Crystal record: Gd8CoHg3 (P63mc)

The starting structure is that of Nd8CoGa3 (P63mc), with Nd replaced by Gd, and Ga replaced by Hg.

VASP relaxed the atoms and the lattice in PBE+U, with PBE PAW potentials (Co, Gd, Hg), a 520 eV cutoff, Gaussian smearing of 0.1 eV, U = 6 eV on Gd f and 3×3×4 k-points along the computed cell's own vectors. The spins are collinear and spin–orbit coupling is left out, so no moment has an orbital part. An atom's moment is the part within a sphere round it, so the atoms' moments needn't add up to the cell's. In a test, such moments on V to Ni lay typically 0.2 to 0.4 μB from measured ordered moments.

Computing times, on virtual CPUs of a shared Intel Xeon server
Method | k-points | Work | Runs | Total CPU time
PBE+U (VASP) | 3×3×4 | 1 cell of 24 atoms, relaxed | 3 | 72 h
A total includes any relaxation, mostly from another method's geometry, and further runs for band edges, spin states, other properties or references, whose cells and meshes can differ.

The PBE+U formation energy is against the pure elements, each relaxed by the same method, and has no fitted corrections. In a test on known compounds, such values lay typically 0.05 eV per atom from measured enthalpies, and over 0.18 in one case of ten. It doesn't show whether the crystal is stable against other compounds.

Property | Method and value
Net spin moment of the 24-atom cell | PBE+U gives 117.98 μB
Formation energy | PBE+U gives −0.285 eV/atom
Volume | PBE+U gives 27.80 Å³ per atom

In PBE+U the state given has antiparallel spins that don't cancel, and no gap or one of under 0.1 eV. Its spins started with sizes of 2.5 μB on Co and 7 μB on Gd. The crystal was relaxed from a start with the spin of Gd opposed to those of the 3d metals. No other order was tried, so the true one is left open. The relaxation kept the symmetry of the atoms and their starting spins. Any distortions of under 0.02 Å were then averaged out.

The crystal is hexagonal, P63mc (No. 186), with a = 10.334 Å, c = 7.215 Å. These and the sites are of the conventional cell, and the computed one has 24 atoms.

Element | Site | Position | Spin moment in PBE+U (μB)
Co | 2b | 1/3, 2/3, 0.0572 | −0.76
Gd | 6c | 0.3489, 0.1745, 0.4847 | 6.98
Gd | 2b | 2/3, 1/3, 0.1814 | 7.00
Gd | 6c | 0.0782, 0.5391, 0.2927 | 7.01
Gd | 2a | 0, 0, 0.2659 | 7.06
Hg | 6c | 0.3325, 0.1663, 0.0421 | 0.00